Trigonal Sn2Pt3S5Se5 from first principles

Sn2Pt3S5Se5 was derived from Ti2Pt3S5Se5 (P3m1; itself made from PtSe2 by substitution) by replacing Ti by Sn.

How was it computed?
r2SCAN+D3(BJ): meta-GGA DFT (VASP), gave the structure
HSE06+D3(BJ): hybrid DFT (VASP), at the r2SCAN+D3(BJ) geometry
rev-vdW-DF2: plane-wave DFT (VASP), relaxed for itself

Computing times, on virtual CPUs of a shared Intel Xeon server
Method | k-points | One run
r2SCAN+D3(BJ) (VASP) | 11×11×1 | not given
r2SCAN+D3(BJ) (GPAW) | 11×11×1 | 4.4 min on 6 CPUs
rev-vdW-DF2 (VASP) | 11×11×1 | not given
MS-B86bl (VASP) | 11×11×1 | not given
HSE06+D3(BJ) (VASP) | 10×10×1 | not given
One run is the wall time to compute the 15-atom cell from scratch, at fixed geometry with those k-points, plus any analysis of its bands, orbitals and charges, which differs between methods. HSE06+D3(BJ) (VASP) takes its exact exchange from every second k-point along each axis.

Spin-orbit coupling is left out of the properties listed below, though the crystal holds Pt. The formation energy's elemental references include the S8 molecule. The density of states is a broadened average over interpolated bands, and can be 20% or more from the value at the Fermi level itself.

What does the calculation predict?
Property | Method and value
Band gap (eV) | r2SCAN+D3(BJ) gives 0.06, HSE06+D3(BJ) gives 0.27, rev-vdW-DF2 gives 0.00
Formation energy (eV/atom) | r2SCAN+D3(BJ) gives −0.471, rev-vdW-DF2 gives −0.411
Volume per atom (Å³) | r2SCAN+D3(BJ) gives 21.55, rev-vdW-DF2 gives 21.32
Density of states within 0.4 eV of E_F (states/eV per atom) | rev-vdW-DF2 gives 0.19

Where are the atoms?
data_Sn2Pt3S5Se5
_symmetry_space_group_name_H-M 'P3m1'
_symmetry_Int_Tables_number 156
_cell_length_a 3.677
_cell_length_b 3.677
_cell_length_c 27.612
_cell_angle_alpha 90
_cell_angle_beta 90
_cell_angle_gamma 120
loop_
_atom_site_label
_atom_site_fract_x
_atom_site_fract_y
_atom_site_fract_z
S1 0.3333 0.6667 0.0347
S2 0.6667 0.3333 0.5609
S3 0.6667 0.3333 0.7446
S4 0.6667 0.3333 0.9292
S5 0.3333 0.6667 0.8284
Sn1 0 0 0.982
Sn2 0 0 0.205
Se1 0.6667 0.3333 0.1463
Se2 0.6667 0.3333 0.3734
Se3 0.3333 0.6667 0.2639
Se4 0.3333 0.6667 0.4692
Se5 0.3333 0.6667 0.6508
Pt1 0 0 0.4216
Pt2 0 0 0.6036
Pt3 0 0 0.7863